Relaxed structures: Mg5NbO6

In Mg5NbO6, every Mg atom was replaced by Be or Ca. Each began in the structure of Mg5NbO6, and the atoms and the lattice relaxed within its symmetry.

Mg5NbO6 (C2/m), relaxed in r2SCAN+D3(BJ)-ATM (our DFT code):
{"group": "C2/m", "cell": {"a": 5.242, "b": 9.057, "c": 5.216, "beta": 109.83}, "sites": [["Mg", "2a", 0, 0, 0], ["Mg", "4g", 0, 0.3346, 0], ["Mg", "4h", 0, 0.166, 0.5], ["Nb", "2d", 0, 0.5, 0.5], ["O", "4i", 0.2368, 0, 0.763], ["O", "8j", 0.2394, 0.1752, 0.2452]]}

Mg5NbO6 (C2/m), relaxed in MS-PBEl (VASP):
{"group": "C2/m", "cell": {"a": 5.298, "b": 9.143, "c": 5.266, "beta": 109.89}, "sites": [["Mg", "2a", 0, 0, 0], ["Mg", "4g", 0, 0.3351, 0], ["Mg", "4h", 0, 0.1659, 0.5], ["Nb", "2d", 0, 0.5, 0.5], ["O", "4i", 0.2367, 0, 0.7624], ["O", "8j", 0.2399, 0.1748, 0.2457]]}

Mg5NbO6 (C2/m), relaxed in HISS (our DFT code):
{"group": "C2/m", "cell": {"a": 5.273, "b": 9.019, "c": 5.247, "beta": 110.7}, "sites": [["Mg", "2a", 0, 0, 0], ["Mg", "4g", 0, 0.336, 0], ["Mg", "4h", 0, 0.1613, 0.5], ["Nb", "2d", 0, 0.5, 0.5], ["O", "4i", 0.2323, 0, 0.7678], ["O", "8j", 0.2444, 0.1745, 0.2491]]}

Mg5NbO6 (C2/m), relaxed in HSE06 (our DFT code):
{"group": "C2/m", "cell": {"a": 5.303, "b": 9.032, "c": 5.249, "beta": 110.77}, "sites": [["Mg", "2a", 0, 0, 0], ["Mg", "4g", 0, 0.3371, 0], ["Mg", "4h", 0, 0.1615, 0.5], ["Nb", "2d", 0, 0.5, 0.5], ["O", "4i", 0.2306, 0, 0.7661], ["O", "8j", 0.2435, 0.1744, 0.2496]]}

Mg5NbO6 (C2/m), relaxed in AM05 (SIESTA):
{"group": "C2/m", "cell": {"a": 5.281, "b": 9.166, "c": 5.255, "beta": 109.69}, "sites": [["Mg", "2a", 0, 0, 0], ["Mg", "4g", 0, 0.3343, 0], ["Mg", "4h", 0, 0.1667, 0.5], ["Nb", "2d", 0, 0.5, 0.5], ["O", "4i", 0.2396, 0, 0.7593], ["O", "8j", 0.2415, 0.1741, 0.2461]]}

Be5NbO6 (C2/m), unstable to distortion according to a learned potential, relaxed in PBEsol (our DFT code):
{"group": "C2/m", "cell": {"a": 4.582, "b": 9.192, "c": 4.488, "beta": 105.51}, "sites": [["Be", "2a", 0, 0, 0], ["Be", "4g", 0, 0.2808, 0], ["Be", "4h", 0, 0.1714, 0.5], ["Nb", "2d", 0, 0.5, 0.5], ["O", "4i", 0.1871, 0, 0.7576], ["O", "8j", 0.2186, 0.3015, 0.7475]]}

Be5NbO6 (C2/m), unstable to distortion according to a learned potential, relaxed in r2SCAN+D3(BJ)-ATM (our DFT code):
{"group": "C2/m", "cell": {"a": 4.545, "b": 9.456, "c": 4.474, "beta": 103.94}, "sites": [["Be", "2a", 0, 0, 0], ["Be", "4g", 0, 0.2777, 0], ["Be", "4h", 0, 0.1853, 0.5], ["Nb", "2d", 0, 0.5, 0.5], ["O", "4i", 0.1875, 0, 0.7629], ["O", "8j", 0.2215, 0.3011, 0.7473]]}

Be5NbO6 (C2/m), unstable to distortion according to a learned potential, relaxed in MS-PBEl (VASP):
{"group": "C2/m", "cell": {"a": 4.583, "b": 9.517, "c": 4.506, "beta": 103.63}, "sites": [["Be", "2a", 0, 0, 0], ["Be", "4g", 0, 0.2768, 0], ["Be", "4h", 0, 0.183, 0.5], ["Nb", "2d", 0, 0.5, 0.5], ["O", "4i", 0.1866, 0, 0.761], ["O", "8j", 0.2192, 0.3011, 0.7474]]}

Be5NbO6 (C2/m), unstable to distortion according to a learned potential, relaxed in HISS (our DFT code):
{"group": "C2/m", "cell": {"a": 4.523, "b": 9.605, "c": 4.462, "beta": 101.86}, "sites": [["Be", "2a", 0, 0, 0], ["Be", "4g", 0, 0.2746, 0], ["Be", "4h", 0, 0.1959, 0.5], ["Nb", "2d", 0, 0.5, 0.5], ["O", "4i", 0.1862, 0, 0.7656], ["O", "8j", 0.2241, 0.3018, 0.7474]]}

Be5NbO6 (C2/m), unstable to distortion according to a learned potential, relaxed in HSE06 (our DFT code):
{"group": "C2/m", "cell": {"a": 4.537, "b": 9.553, "c": 4.465, "beta": 102.48}, "sites": [["Be", "2a", 0, 0, 0], ["Be", "4g", 0, 0.2749, 0], ["Be", "4h", 0, 0.1914, 0.5], ["Nb", "2d", 0, 0.5, 0.5], ["O", "4i", 0.1866, 0, 0.763], ["O", "8j", 0.2213, 0.3015, 0.7472]]}

Ca5NbO6 (C2/m), relaxed in r2SCAN (our DFT code):
{"group": "C2/m", "cell": {"a": 5.766, "b": 9.978, "c": 5.765, "beta": 109.54}, "sites": [["Ca", "2a", 0, 0, 0], ["Ca", "4g", 0, 0.3337, 0], ["Ca", "4h", 0, 0.1667, 0.5], ["Nb", "2d", 0, 0.5, 0.5], ["O", "4i", 0.2386, 0.5, 0.2576], ["O", "8j", 0.2406, 0.3402, 0.742]]}

Ca5NbO6 (C2/m), relaxed in r2SCAN+D3(BJ)-ATM (our DFT code):
{"group": "C2/m", "cell": {"a": 5.748, "b": 9.947, "c": 5.747, "beta": 109.54}, "sites": [["Ca", "2a", 0, 0, 0], ["Ca", "4g", 0, 0.3335, 0], ["Ca", "4h", 0, 0.1667, 0.5], ["Nb", "2d", 0, 0.5, 0.5], ["O", "4i", 0.2387, 0.5, 0.2574], ["O", "8j", 0.2408, 0.3401, 0.7421]]}

Ca5NbO6 (C2/m), relaxed in MS-PBEl (VASP):
{"group": "C2/m", "cell": {"a": 5.844, "b": 10.104, "c": 5.834, "beta": 109.5}, "sites": [["Ca", "2a", 0, 0, 0], ["Ca", "4g", 0, 0.3344, 0], ["Ca", "4h", 0, 0.167, 0.5], ["Nb", "2d", 0, 0.5, 0.5], ["O", "4i", 0.2381, 0.5, 0.2588], ["O", "8j", 0.2407, 0.3404, 0.7423]]}

Ca5NbO6 (C2/m), relaxed in HISS (our DFT code):
{"group": "C2/m", "cell": {"a": 5.763, "b": 9.975, "c": 5.753, "beta": 108.6}, "sites": [["Ca", "2a", 0, 0, 0], ["Ca", "4g", 0, 0.3316, 0], ["Ca", "4h", 0, 0.1749, 0.5], ["Nb", "2d", 0, 0.5, 0.5], ["O", "4i", 0.2284, 0.5, 0.2716], ["O", "8j", 0.2478, 0.1627, 0.2472]]}

Ca5NbO6 (C2/m), relaxed in HSE06 (our DFT code):
{"group": "C2/m", "cell": {"a": 5.769, "b": 10.002, "c": 5.758, "beta": 108.63}, "sites": [["Ca", "2a", 0, 0, 0], ["Ca", "4g", 0, 0.3319, 0], ["Ca", "4h", 0, 0.1748, 0.5], ["Nb", "2d", 0, 0.5, 0.5], ["O", "4i", 0.227, 0.5, 0.2727], ["O", "8j", 0.2486, 0.1627, 0.2477]]}

Ca5NbO6 (C2/m), relaxed in AM05 (SIESTA):
{"group": "C2/m", "cell": {"a": 5.747, "b": 9.944, "c": 5.744, "beta": 109.55}, "sites": [["Ca", "2a", 0, 0, 0], ["Ca", "4g", 0, 0.3336, 0], ["Ca", "4h", 0, 0.1667, 0.5], ["Nb", "2d", 0, 0.5, 0.5], ["O", "4i", 0.237, 0.5, 0.2588], ["O", "8j", 0.2388, 0.3414, 0.7399]]}
